Relaxed structures: Zr8Au

Films of Zr8Au were cut with (001), (100), (110) or (101) faces. Each has the bulk's composition, and bare surfaces. Indices refer to the conventional cell of the ordered crystal (I4/mmm). On the cubic axes of the simpler crystal in which Zr and Au aren't told apart, (001) is of the type {100}, (100) is of the type {110}, (110) is of the type {100} and (101) is of the type {311}. The in-plane lattice was held at the bulk's, and all atoms relaxed.

Zr8Au (I4/mmm), relaxed in r2SCAN+SOC:
{"group": "I4/mmm", "cell": {"a": 9.607, "c": 4.343}, "sites": [["Au", "2a", 0, 0, 0], ["Zr", "8h", 0.1654, 0.1654, 0.5], ["Zr", "8i", 0, 0.3321, 0]]}

The (001) surface of Zr8Au (I4/mmm), 8.4 Å film, relaxed in r2SCAN+SOC:
36
Lattice="9.6071 0 0 0 9.6071 0 0 0 19.3288" pbc="T T F"
Zr 4.804 1.688 6.417
Zr 1.688 4.804 6.417
Zr 7.919 4.804 6.417
Zr 4.804 7.919 6.417
Zr 1.534 1.534 6.623
Zr 8.073 1.534 6.623
Zr 1.534 8.073 6.623
Zr 8.073 8.073 6.623
Au 4.804 4.804 6.751
Zr 3.236 0 8.541
Zr 6.371 0 8.541
Zr 0 3.236 8.541
Zr 3.163 3.163 8.537
Zr 6.444 3.163 8.537
Zr 0 6.371 8.541
Zr 3.163 6.444 8.537
Zr 6.444 6.444 8.537
Au 0 0 8.752
Au 4.804 4.804 10.577
Zr 1.64 1.64 10.792
Zr 4.804 1.568 10.788
Zr 7.967 1.64 10.792
Zr 1.568 4.804 10.788
Zr 8.039 4.804 10.788
Zr 1.64 7.967 10.792
Zr 4.804 8.039 10.788
Zr 7.967 7.967 10.792
Au 0 0 12.578
Zr 3.269 3.269 12.706
Zr 6.338 3.269 12.706
Zr 3.269 6.338 12.706
Zr 6.338 6.338 12.706
Zr 3.116 0 12.912
Zr 6.491 0 12.912
Zr 0 3.116 12.912
Zr 0 6.491 12.912

The (100) surface of Zr8Au (I4/mmm), 9.5 Å film, relaxed in r2SCAN:
18
Lattice="4.3435 0 0 0 9.6155 0 0 0 20.9863" pbc="T T F"
Zr 0 3.424 6.588
Zr 0 6.191 6.588
Zr 0 0 6.728
Au 2.172 4.808 7.905
Zr 2.172 1.61 8.171
Zr 2.172 8.005 8.171
Zr 0 3.153 9.643
Zr 0 6.462 9.643
Zr 0 0 9.855
Zr 2.172 4.808 11.131
Zr 2.172 1.655 11.343
Zr 2.172 7.961 11.343
Zr 0 3.197 12.815
Zr 0 6.418 12.815
Au 0 0 13.081
Zr 2.172 4.808 14.259
Zr 2.172 1.383 14.399
Zr 2.172 8.232 14.399

The (100) surface of Zr8Au (I4/mmm), 9.5 Å film, relaxed in PBEsol:
18
Lattice="4.2192 0 0 0 9.5485 0 0 0 20.9863" pbc="T T F"
Zr 0 3.371 6.623
Zr 0 6.178 6.623
Zr 0 0 6.739
Au 2.11 4.774 7.935
Zr 2.11 1.603 8.168
Zr 2.11 7.945 8.168
Zr 0 3.151 9.65
Zr 0 6.398 9.65
Zr 0 0 9.843
Zr 2.11 4.774 11.144
Zr 2.11 1.623 11.336
Zr 2.11 7.925 11.336
Zr 0 3.171 12.818
Zr 0 6.377 12.818
Au 0 0 13.051
Zr 2.11 4.774 14.247
Zr 2.11 1.404 14.363
Zr 2.11 8.145 14.363

The (100) surface of Zr8Au (I4/mmm), 9.5 Å film, relaxed in r2SCAN+SOC:
18
Lattice="4.3434 0 0 0 9.6071 0 0 0 20.9863" pbc="T T F"
Zr 0 3.427 6.589
Zr 0 6.18 6.589
Zr 0 0 6.728
Au 2.172 4.804 7.903
Zr 2.172 1.61 8.173
Zr 2.172 7.997 8.173
Zr 0 3.155 9.642
Zr 0 6.452 9.642
Zr 0 0 9.855
Zr 2.172 4.804 11.131
Zr 2.172 1.649 11.345
Zr 2.172 7.959 11.345
Zr 0 3.194 12.813
Zr 0 6.413 12.813
Au 0 0 13.084
Zr 2.172 4.804 14.258
Zr 2.172 1.377 14.397
Zr 2.172 8.23 14.397

The (110) surface of Zr8Au (I4/mmm), 13.5 Å film, relaxed in r2SCAN:
18
Lattice="4.3435 0 0 -2.1717 6.7992 0 0 0 24.2325" pbc="T T F"
Zr 2.172 2.225 6.535
Zr 0 4.575 6.535
Zr 0 0 6.673
Zr 0 2.266 8.644
Zr 2.172 4.533 8.644
Au 2.172 0 8.738
Zr 0 0 10.994
Zr 2.172 2.256 10.988
Zr 0 4.543 10.988
Zr 2.172 0 13.239
Zr 0 2.256 13.245
Zr 2.172 4.543 13.245
Au 0 0 15.494
Zr 2.172 2.266 15.588
Zr 0 4.533 15.588
Zr 2.172 0 17.56
Zr 0 2.225 17.698
Zr 2.172 4.575 17.698

The (110) surface of Zr8Au (I4/mmm), 13.5 Å film, relaxed in PBEsol:
18
Lattice="4.2192 0 0 -2.1096 6.7518 0 0 0 24.2325" pbc="T T F"
Zr 2.11 2.228 6.55
Zr 0 4.524 6.55
Zr 0 0 6.682
Au 2.11 0 8.741
Zr 0 2.241 8.677
Zr 2.11 4.511 8.677
Zr 0 0 10.997
Zr 2.11 2.241 10.993
Zr 0 4.511 10.993
Zr 2.11 0 13.235
Zr 0 2.241 13.239
Zr 2.11 4.511 13.239
Au 0 0 15.492
Zr 2.11 2.241 15.556
Zr 0 4.511 15.556
Zr 2.11 0 17.551
Zr 0 2.228 17.683
Zr 2.11 4.524 17.683

The (110) surface of Zr8Au (I4/mmm), 13.5 Å film, relaxed in r2SCAN+SOC:
18
Lattice="4.3434 0 0 -2.1717 6.7933 0 0 0 24.2325" pbc="T T F"
Zr 2.172 2.221 6.544
Zr 0 4.572 6.544
Zr 0 0 6.679
Au 2.172 0 8.74
Zr 0 2.261 8.651
Zr 2.172 4.532 8.651
Zr 0 0 10.99
Zr 2.172 2.253 10.986
Zr 0 4.54 10.986
Zr 2.172 0 13.243
Zr 0 2.253 13.246
Zr 2.172 4.54 13.246
Au 0 0 15.492
Zr 2.172 2.261 15.581
Zr 0 4.532 15.581
Zr 2.172 0 17.553
Zr 0 2.221 17.689
Zr 2.172 4.572 17.689

The (101) surface of Zr8Au (I4/mmm), 11.6 Å film, relaxed in r2SCAN:
27
Lattice="7.1374 -0.0129 0 -0.6477 7.108 0 0 0 23.299" pbc="T T F"
Zr 2.54 4.192 6.43
Zr 0.66 1.385 6.743
Zr 5.168 6.315 6.743
Zr 3.453 1.349 7.643
Zr 5.453 3.536 7.643
Au 0.68 5.894 7.699
Zr 1.294 3.187 8.965
Zr 3.431 5.523 8.965
Zr 6.084 0.951 9.186
Zr 1.913 0.51 10.158
Zr 6.152 5.144 10.158
Zr 3.995 2.861 10.569
Zr -0.159 2.535 11.649
Au 1.896 4.782 11.649
Zr 3.951 7.028 11.649
Zr -0.204 6.702 12.73
Zr 2.526 1.945 13.141
Zr 4.777 4.406 13.141
Zr 5.493 1.492 14.113
Zr 0.361 4.041 14.334
Zr 2.497 6.376 14.334
Au 3.112 3.669 15.6
Zr 0.986 1.106 15.656
Zr 5.476 6.015 15.656
Zr 3.779 1.07 16.556
Zr 5.76 3.236 16.556
Zr 1.251 5.371 16.869

The (101) surface of Zr8Au (I4/mmm), 11.6 Å film, relaxed in PBEsol:
27
Lattice="7.0737 0 0 -0.6291 7.0457 0 0 0 23.299" pbc="T T F"
Zr 2.551 4.137 6.593
Zr 0.674 1.411 6.819
Zr 5.099 6.249 6.819
Zr 3.436 1.275 7.721
Zr 5.48 3.51 7.721
Au 0.669 5.858 7.78
Zr 1.296 3.156 9.059
Zr 3.417 5.474 9.059
Zr 6.068 0.92 9.214
Zr 1.904 0.48 10.215
Zr 6.136 5.107 10.215
Zr 3.996 2.815 10.541
Zr -0.163 2.502 11.649
Au 1.887 4.744 11.649
Zr 3.938 6.986 11.649
Zr -0.221 6.673 12.758
Zr 2.5 1.962 13.084
Zr 4.713 4.381 13.084
Zr 5.41 1.522 14.085
Zr 0.358 4.014 14.24
Zr 2.479 6.332 14.24
Au 3.106 3.63 15.519
Zr 0.968 1.167 15.578
Zr 5.368 5.978 15.578
Zr 3.73 1.031 16.48
Zr 5.749 3.239 16.48
Zr 1.224 5.351 16.706

The (101) surface of Zr8Au (I4/mmm), 11.6 Å film, relaxed in r2SCAN+SOC:
27
Lattice="7.1318 -0.0134 0 -0.6477 7.1023 0 0 0 23.299" pbc="T T F"
Zr 2.524 4.201 6.429
Zr 0.658 1.381 6.741
Zr 5.167 6.31 6.741
Zr 3.448 1.346 7.642
Zr 5.451 3.535 7.642
Au 0.674 5.893 7.701
Zr 1.293 3.187 8.965
Zr 3.425 5.518 8.965
Zr 6.079 0.95 9.186
Zr 1.912 0.504 10.155
Zr 6.152 5.14 10.155
Zr 3.989 2.861 10.57
Zr -0.156 2.537 11.649
Au 1.894 4.778 11.649
Zr 3.943 7.018 11.649
Zr -0.201 6.694 12.729
Zr 2.524 1.949 13.144
Zr 4.768 4.402 13.144
Zr 5.488 1.49 14.113
Zr 0.363 4.037 14.334
Zr 2.495 6.368 14.334
Au 3.114 3.662 15.598
Zr 0.987 1.107 15.657
Zr 5.469 6.007 15.657
Zr 3.777 1.072 16.558
Zr 5.752 3.231 16.558
Zr 1.264 5.354 16.87
